Relaxed structures: NdCuIn3

In NdCuIn3, every Cu atom was replaced by Zn, Ag or Au. Each began in the structure of NdCuIn3, and the atoms and the lattice relaxed within its symmetry.

NdAuIn3 (I4mm), held on the lattice of NdCuIn3, spin-polarized, relaxed in PBEsol (VASP):
{"group": "I4mm", "cell": {"a": 4.477, "c": 11.472}, "sites": [["Au", "2a", 0, 0, 0.6156], ["In", "2a", 0, 0, 0.3948], ["In", "4b", 0, 0.5, 0.2436], ["Nd", "2a", 0, 0, 0.9961]]}
